Tetragonal Ho2Ni7CdP3 from first principles

The starting structure is that of Eu2Pt7ZnP3 (I-4m2), with Eu replaced by Ho, Pt replaced by Ni, and Zn replaced by Cd.

Method
VASP relaxed the atoms and the lattice in PBE, with PBE PAW potentials (P, Ni_pv, Cd, Ho_3), a 520 eV cutoff, Gaussian smearing of 0.1 eV and 7×7×7 k-points along the computed cell's own vectors. The spins are collinear and spin–orbit coupling is left out, so no moment has an orbital part. An atom's moment is the part within a sphere round it, so the atoms' moments needn't add up to the cell's.

Computing times, on virtual CPUs of a shared Intel Xeon server
Method | k-points | Work | Runs | Total CPU time
PBE (VASP) | 7×7×7 | 1 cell of 13 atoms, relaxed | 6 | 6.6 h
A total includes any relaxation, mostly from another method's geometry, and further runs for band edges, spin states, other properties or references, whose cells and meshes can differ.

The 4f electrons of Ho are frozen in the core, as in Ho³⁺, so no computed moment includes theirs. By Hund's rules the free ion has 10 μB, from spin and orbit together, and a crystal's field can lower that. The PBE formation energy is against the pure elements, each relaxed by the same method, and has no fitted corrections. In a test on known compounds, such values lay typically 0.05 eV per atom from measured enthalpies, and over 0.18 in one case of ten. It doesn't show whether the crystal is stable against other compounds.

Structure
The crystal is tetragonal, I-4m2 (No. 119), with a = 3.879 Å, c = 24.617 Å. These and the sites are of the conventional cell, and the computed one has 13 atoms.

Element | Site | Position | Spin moment in PBE, without the 4f electrons of Ho (μB)
P | 4e | 0, 0, 0.1190 | 0.00
P | 2c | 0, 1/2, 1/4 | 0.00
Ni | 4f | 0, 1/2, 0.0728 | 0.00
Ni | 4f | 1/2, 0, 0.0735 | 0.00
Ni | 4e | 0, 0, 0.2099 | 0.00
Ni | 2a | 0, 0, 0 | 0.00
Cd | 2b | 0, 0, 1/2 | 0.00
Ho | 4e | 0, 0, 0.3367 | 0.00

Results
Property | Method and value
Net spin moment of the 13-atom cell, without the 4f electrons of Ho | PBE gives 0.00 μB
Formation energy | PBE gives −0.732 eV/atom
Volume | PBE gives 14.24 Å³ per atom

In PBE the state given has no atom with a moment of 0.1 μB or more, and no gap or one of under 0.1 eV. Its spins started with sizes of 1.5 μB on Ni. The crystal was first relaxed from a start with parallel spins, and two other patterns of signs were then tried at that geometry. Both ended with much the same moments as the first. An order that wasn't tried may lie lower. The relaxation kept the symmetry of the atoms and their starting spins. Any distortions of under 0.02 Å were then averaged out.